Relaxed structures: LaYTa2O8

Biaxial strain was applied to LaYTa2O8 in the (100) plane. Positive strain is tensile. Indices refer to the conventional cell of the ordered crystal (C2). The atoms and the rest of the lattice relaxed, so that the only stress is the imposed one.

LaYTa2O8 (C2), -0.8% biaxial strain in the (100) plane, relaxed in PBEsol (Quantum ESPRESSO):
{"group": "C2", "cell": {"a": 7.042, "b": 11.034, "c": 5.047, "beta": 129.09}, "sites": [["La", "2b", 0, 0.6337, 0.5], ["O", "4c", 0.1413, 0.2109, 0.3944], ["O", "4c", 0.1653, 0.7934, 0.9278], ["O", "4c", 0.2323, 0.9669, 0.4646], ["O", "4c", 0.2362, 0.0288, 0.9562], ["Ta", "2a", 0, 0.903, 0], ["Ta", "2b", 0, 0.0969, 0.5], ["Y", "2a", 0, 0.3664, 0]]}

LaYTa2O8 (C2), -1.6% biaxial strain in the (100) plane, relaxed in PBEsol (Quantum ESPRESSO):
{"group": "C2", "cell": {"a": 7.035, "b": 10.945, "c": 5.006, "beta": 128.56}, "sites": [["La", "2b", 0, 0.6337, 0.5], ["O", "4c", 0.1421, 0.212, 0.3944], ["O", "4c", 0.1665, 0.7923, 0.9296], ["O", "4c", 0.2311, 0.9667, 0.4652], ["O", "4c", 0.2346, 0.029, 0.9567], ["Ta", "2a", 0, 0.903, 0], ["Ta", "2b", 0, 0.0971, 0.5], ["Y", "2a", 0, 0.3661, 0]]}

LaYTa2O8 (C2), -2.4% biaxial strain in the (100) plane, relaxed in PBEsol (Quantum ESPRESSO):
{"group": "C2", "cell": {"a": 7.03, "b": 10.857, "c": 4.965, "beta": 128.04}, "sites": [["La", "2b", 0, 0.6337, 0.5], ["O", "4c", 0.1431, 0.213, 0.3945], ["O", "4c", 0.1679, 0.7911, 0.9317], ["O", "4c", 0.2298, 0.9665, 0.4657], ["O", "4c", 0.233, 0.0293, 0.9571], ["Ta", "2a", 0, 0.903, 0], ["Ta", "2b", 0, 0.0974, 0.5], ["Y", "2a", 0, 0.3661, 0]]}

LaYTa2O8 (C2), -2.4% biaxial strain in the (100) plane, other dimensions held, relaxed in PBEsol (Quantum ESPRESSO):
{"group": "C2", "cell": {"a": 6.982, "b": 10.857, "c": 4.965, "beta": 128.94}, "sites": [["La", "2b", 0, 0.6335, 0.5], ["O", "4c", 0.1451, 0.2139, 0.3981], ["O", "4c", 0.1699, 0.7903, 0.9344], ["O", "4c", 0.2322, 0.9673, 0.4676], ["O", "4c", 0.2352, 0.0279, 0.9584], ["Ta", "2a", 0, 0.9018, 0], ["Ta", "2b", 0, 0.0985, 0.5], ["Y", "2a", 0, 0.3673, 0]]}
